Relaxed structures: Si2CGe

Biaxial strain was applied to Si2CGe in the (0001) plane. Positive strain is tensile. Indices refer to the conventional cell of the ordered crystal (P3m1). The atoms and the rest of the lattice relaxed, so that the only stress is the imposed one.

Si2CGe (P3m1), relaxed in PBEsol (VASP):
{"group": "P3m1", "cell": {"a": 3.444, "c": 17.642}, "sites": [["C", "1a", 0, 0, 0.3658], ["C", "1a", 0, 0, 0.8941], ["C", "1b", "1/3", "2/3", 0.0325], ["Ge", "1b", "1/3", "2/3", 0.7298], ["Ge", "1c", "2/3", "1/3", 0.2022], ["Ge", "1c", "2/3", "1/3", 0.5358], ["Si", "1a", 0, 0, 0.0022], ["Si", "1a", 0, 0, 0.4741], ["Si", "1b", "1/3", "2/3", 0.1399], ["Si", "1b", "1/3", "2/3", 0.8648], ["Si", "1c", "2/3", "1/3", 0.3363], ["Si", "1c", "2/3", "1/3", 0.6686]]}

Si2CGe (P3m1), -1% biaxial strain in the (0001) plane, relaxed in PBEsol (VASP):
{"group": "P3m1", "cell": {"a": 3.409, "c": 17.791}, "sites": [["C", "1a", 0, 0, 0.3652], ["C", "1a", 0, 0, 0.8951], ["C", "1b", "1/3", "2/3", 0.0328], ["Ge", "1b", "1/3", "2/3", 0.7313], ["Ge", "1c", "2/3", "1/3", 0.2025], ["Ge", "1c", "2/3", "1/3", 0.536], ["Si", "1a", 0, 0, 0.0024], ["Si", "1a", 0, 0, 0.4724], ["Si", "1b", "1/3", "2/3", 0.1394], ["Si", "1b", "1/3", "2/3", 0.8655], ["Si", "1c", "2/3", "1/3", 0.3355], ["Si", "1c", "2/3", "1/3", 0.668]]}

Si2CGe (P3m1), -0.5% biaxial strain in the (0001) plane, relaxed in PBEsol (VASP):
{"group": "P3m1", "cell": {"a": 3.426, "c": 17.694}, "sites": [["C", "1a", 0, 0, 0.3657], ["C", "1a", 0, 0, 0.8944], ["C", "1b", "1/3", "2/3", 0.0326], ["Ge", "1b", "1/3", "2/3", 0.7302], ["Ge", "1c", "2/3", "1/3", 0.2024], ["Ge", "1c", "2/3", "1/3", 0.5359], ["Si", "1a", 0, 0, 0.0022], ["Si", "1a", 0, 0, 0.4736], ["Si", "1b", "1/3", "2/3", 0.1398], ["Si", "1b", "1/3", "2/3", 0.8649], ["Si", "1c", "2/3", "1/3", 0.3362], ["Si", "1c", "2/3", "1/3", 0.6684]]}

Si2CGe (P3m1), +0.5% biaxial strain in the (0001) plane, relaxed in PBEsol (VASP):
{"group": "P3m1", "cell": {"a": 3.46, "c": 17.606}, "sites": [["C", "1a", 0, 0, 0.3659], ["C", "1a", 0, 0, 0.8939], ["C", "1b", "1/3", "2/3", 0.0325], ["Ge", "1b", "1/3", "2/3", 0.7295], ["Ge", "1c", "2/3", "1/3", 0.202], ["Ge", "1c", "2/3", "1/3", 0.5357], ["Si", "1a", 0, 0, 0.0022], ["Si", "1a", 0, 0, 0.4744], ["Si", "1b", "1/3", "2/3", 0.1401], ["Si", "1b", "1/3", "2/3", 0.8648], ["Si", "1c", "2/3", "1/3", 0.3365], ["Si", "1c", "2/3", "1/3", 0.6688]]}

Si2CGe (P3m1), +1% biaxial strain in the (0001) plane, relaxed in PBEsol (VASP):
{"group": "P3m1", "cell": {"a": 3.478, "c": 17.572}, "sites": [["C", "1a", 0, 0, 0.3659], ["C", "1a", 0, 0, 0.8938], ["C", "1b", "1/3", "2/3", 0.0325], ["Ge", "1b", "1/3", "2/3", 0.7292], ["Ge", "1c", "2/3", "1/3", 0.2018], ["Ge", "1c", "2/3", "1/3", 0.5355], ["Si", "1a", 0, 0, 0.0022], ["Si", "1a", 0, 0, 0.4746], ["Si", "1b", "1/3", "2/3", 0.1403], ["Si", "1b", "1/3", "2/3", 0.8648], ["Si", "1c", "2/3", "1/3", 0.3365], ["Si", "1c", "2/3", "1/3", 0.669]]}

Si2CGe (P3m1), +1% biaxial strain in the (0001) plane, other dimensions held, relaxed in PBEsol (VASP):
{"group": "P3m1", "cell": {"a": 3.478, "c": 17.645}, "sites": [["C", "1a", 0, 0, 0.3661], ["C", "1a", 0, 0, 0.894], ["C", "1b", "1/3", "2/3", 0.0327], ["Ge", "1b", "1/3", "2/3", 0.7292], ["Ge", "1c", "2/3", "1/3", 0.2018], ["Ge", "1c", "2/3", "1/3", 0.5355], ["Si", "1a", 0, 0, 0.0022], ["Si", "1a", 0, 0, 0.4746], ["Si", "1b", "1/3", "2/3", 0.1403], ["Si", "1b", "1/3", "2/3", 0.8648], ["Si", "1c", "2/3", "1/3", 0.3364], ["Si", "1c", "2/3", "1/3", 0.6689]]}
